Computed properties of Nb2CoIr3 (R-3m)

Nb2CoIr3 was derived from NbCo2 (Fd-3m) by replacing 75% of the Co by Ir in an ordered pattern.

PBEsol: plane-wave DFT (our DFT code), gave the structure
SevenNet-0: machine-learned potential, relaxed for itself
r2SCAN: meta-GGA DFT (our DFT code), relaxed for itself
MS-PBEl: meta-GGA DFT (VASP), relaxed for itself

Computing times, on virtual CPUs of a shared AMD EPYC server
Method | k-points | One run
PBEsol (our DFT code) | 8×8×8 | 48 s on 1 CPU
r2SCAN (our DFT code) | 8×8×8 | 52 s on 1 CPU
MS-PBEl (VASP) | 8×8×8 | not given
HSE06 (our DFT code) | 7×7×7 | 59 s on 8 CPUs
SevenNet-0 | n/a | under 1 s on 1 CPU
PBEsol+DMFT (w2dynamics) | 10×10×10 | not given
One run is the wall time to compute the 6-atom cell from scratch, at fixed geometry with those k-points, plus any analysis of its bands, orbitals and charges, which differs between methods. DMFT's k-points and times are for primitive cells, which can have fewer atoms, and one run covers its bands and all the iterations of its loop.

MS-PBEl is a meta-GGA “made simple”, meant for molecules on metals. The density of states is a broadened average over interpolated bands, and can be 20% or more from the value at the Fermi level itself. The spins were started parallel, and another order may lie lower.

The crystal is trigonal (R-3m). Its primitive cell in POSCAR format:
Nb2CoIr3
1.0
3.4673 3.4673 -0.1554
-0.1554 3.4673 3.4673
3.4673 -0.1554 3.4673
Co Ir Nb
1 3 2
Direct
0.125 0.125 0.125
0.125 0.625 0.125
0.625 0.125 0.125
0.125 0.125 0.625
0.7509 0.7509 0.7509
0.4991 0.4991 0.4991

Property | Method and value
Formation energy (eV/atom) | PBEsol gives −0.284, SevenNet-0 gives −0.361
Spin moment per atom (μB) | PBEsol gives 0.09, r2SCAN gives 0.34, MS-PBEl gives 0.22
Volume per atom (Å³) | PBEsol gives 14.83, SevenNet-0 gives 15.10
Bulk modulus (GPa) | PBEsol gives 294, SevenNet-0 gives 263
Density of states at E_F (states/eV per atom) | PBEsol gives 1.34, r2SCAN gives 1.12, MS-PBEl gives 1.25
Shear modulus (GPa) | PBEsol gives 132, SevenNet-0 gives 57
Debye temperature from elasticity (K) | PBEsol gives 397, SevenNet-0 gives 266

It has no band gap in PBEsol, and the states at the Fermi level are mainly Nb d, Ir d and Co d. Dynamical mean-field theory (PBEsol+DMFT in w2dynamics; U = 7.3 eV and J = 0.88 eV on Co d; U = 3 eV and J = 0.48 eV on Nb d) describes the paramagnet at 600 K. Such results depend on U and J. The paramagnet is a Fermi liquid. It has a mass enhancement of 1.3 and no large unscreened d moment.

At 0 K, PBEsol finds it unstable, with imaginary vibration at the zone centre (down to 97i cm⁻¹).